Relaxed structures: Ti2TaCo3

Films of Ti2TaCo3 with (001) faces were cut to different thicknesses. Each has the bulk's composition, and bare surfaces. Indices refer to the conventional cell of the ordered crystal (Imma). On the cubic axes of the simpler crystal in which Ti and Ta aren't told apart, (001) is of the type {110}. The in-plane lattice was held at the bulk's, and all atoms relaxed.

Ti2TaCo3 (Imma), relaxed in PBEsol:
{"group": "Imma", "cell": {"a": 4.059, "b": 6.477, "c": 11.752}, "sites": [["Co", "4a", 0, 0, 0], ["Co", "8h", 0, 0.0373, 0.3344], ["Ta", "4e", 0, 0.25, 0.8236], ["Ti", "4e", 0, 0.25, 0.1588], ["Ti", "4e", 0, 0.25, 0.5193]]}

The (001) surface of Ti2TaCo3 (Imma), 5.9 Å film, relaxed in r2SCAN:
12
Lattice="6.5429 0 0 0 4.0762 0 0 0 17.1462" pbc="T T F"
Ti 1.636 2.038 6.429
Ta 4.907 2.038 6.505
Co 3.357 0 6.786
Co 6.457 0 6.786
Ti 1.636 0 8.518
Ti 4.907 0 8.628
Co 0 2.038 8.573
Co 3.271 2.038 8.573
Co 0.086 0 10.36
Co 3.186 0 10.36
Ta 1.636 2.038 10.642
Ti 4.907 2.038 10.717

The (001) surface of Ti2TaCo3 (Imma), 5.9 Å film, relaxed in PBEsol:
12
Lattice="6.4768 0 0 0 4.0588 0 0 0 17.1462" pbc="T T F"
Ti 1.619 2.029 6.456
Ta 4.858 2.029 6.524
Co 3.305 0 6.787
Co 6.41 0 6.787
Ti 1.619 0 8.525
Ti 4.858 0 8.621
Co 0 2.029 8.573
Co 3.238 2.029 8.573
Co 0.067 0 10.359
Co 3.172 0 10.359
Ta 1.619 2.029 10.622
Ti 4.858 2.029 10.691

The (001) surface of Ti2TaCo3 (Imma), 11.8 Å film, relaxed in r2SCAN:
24
Lattice="6.5429 0 0 0 4.0762 0 0 0 23.022" pbc="T T F"
Ta 4.907 2.038 6.391
Ti 1.636 2.038 6.546
Co 3.29 0 6.744
Co 6.524 0 6.744
Ti 4.907 0 8.466
Co 3.438 2.038 8.508
Co 6.376 2.038 8.508
Ti 1.636 0 8.652
Co 3.481 0 10.527
Co 6.333 0 10.527
Ti 4.907 2.038 10.492
Ta 1.636 2.038 10.579
Ta 1.636 0 12.443
Ti 4.907 0 12.53
Co 3.481 2.038 12.495
Co 6.333 2.038 12.495
Ti 1.636 2.038 14.37
Co 3.438 0 14.514
Co 6.376 0 14.514
Ti 4.907 2.038 14.556
Co 3.29 2.038 16.278
Co 6.524 2.038 16.278
Ti 1.636 0 16.476
Ta 4.907 0 16.631

The (001) surface of Ti2TaCo3 (Imma), 11.8 Å film, relaxed in PBEsol:
24
Lattice="6.4768 0 0 0 4.0588 0 0 0 23.022" pbc="T T F"
Ta 4.858 2.029 6.418
Ti 1.619 2.029 6.578
Co 3.25 0 6.753
Co 6.466 0 6.753
Ti 4.858 0 8.479
Co 3.386 2.029 8.504
Co 6.329 2.029 8.504
Ti 1.619 0 8.661
Co 3.442 0 10.528
Co 6.273 0 10.528
Ti 4.858 2.029 10.494
Ta 1.619 2.029 10.579
Ta 1.619 0 12.443
Ti 4.858 0 12.528
Co 3.442 2.029 12.494
Co 6.273 2.029 12.494
Ti 1.619 2.029 14.361
Co 3.386 0 14.518
Co 6.329 0 14.518
Ti 4.858 2.029 14.543
Co 3.25 2.029 16.269
Co 6.466 2.029 16.269
Ti 1.619 0 16.444
Ta 4.858 0 16.604

The (001) surface of Ti2TaCo3 (Imma), 17.6 Å film, relaxed in r2SCAN:
36
Lattice="6.5429 0 0 0 4.0762 0 0 0 28.8978" pbc="T T F"
Ta 4.907 2.038 6.384
Ti 1.636 2.038 6.607
Co 3.296 0 6.742
Co 6.518 0 6.742
Ti 4.907 0 8.463
Co 3.475 2.038 8.5
Co 6.34 2.038 8.5
Ti 1.636 0 8.668
Co 3.512 0 10.529
Co 6.303 0 10.529
Ta 1.636 2.038 10.52
Ti 4.907 2.038 10.509
Ta 1.636 0 12.316
Co 3.494 2.038 12.511
Co 6.32 2.038 12.511
Ti 4.907 0 12.595
Ti 1.636 2.038 14.216
Co 0 0 14.449
Co 3.271 0 14.449
Ti 4.907 2.038 14.682
Ti 1.636 0 16.303
Co 0.223 2.038 16.387
Co 3.049 2.038 16.387
Ta 4.907 0 16.582
Co 0.24 0 18.369
Co 3.031 0 18.369
Ti 1.636 2.038 18.388
Ta 4.907 2.038 18.378
Ti 4.907 0 20.23
Ti 1.636 0 20.434
Co 0.203 2.038 20.398
Co 3.068 2.038 20.398
Co 0.025 0 22.156
Co 3.246 0 22.156
Ti 4.907 2.038 22.291
Ta 1.636 2.038 22.514

The (001) surface of Ti2TaCo3 (Imma), 17.6 Å film, relaxed in PBEsol:
36
Lattice="6.4768 0 0 0 4.0588 0 0 0 28.8978" pbc="T T F"
Ta 4.858 2.029 6.415
Ti 1.619 2.029 6.637
Co 3.257 0 6.756
Co 6.459 0 6.756
Ti 4.858 0 8.483
Co 3.425 2.029 8.503
Co 6.29 2.029 8.503
Ti 1.619 0 8.68
Co 3.471 0 10.534
Co 6.244 0 10.534
Ta 1.619 2.029 10.529
Ti 4.858 2.029 10.516
Ta 1.619 0 12.332
Co 3.454 2.029 12.513
Co 6.261 2.029 12.513
Ti 4.858 0 12.594
Ti 1.619 2.029 14.228
Co 0 0 14.449
Co 3.238 0 14.449
Ti 4.858 2.029 14.67
Ti 1.619 0 16.304
Co 0.216 2.029 16.385
Co 3.022 2.029 16.385
Ta 4.858 0 16.566
Co 0.233 0 18.364
Co 3.005 0 18.364
Ti 1.619 2.029 18.381
Ta 4.858 2.029 18.369
Ti 4.858 0 20.218
Ti 1.619 0 20.415
Co 0.187 2.029 20.395
Co 3.052 2.029 20.395
Co 0.018 0 22.142
Co 3.22 0 22.142
Ti 4.858 2.029 22.261
Ta 1.619 2.029 22.483
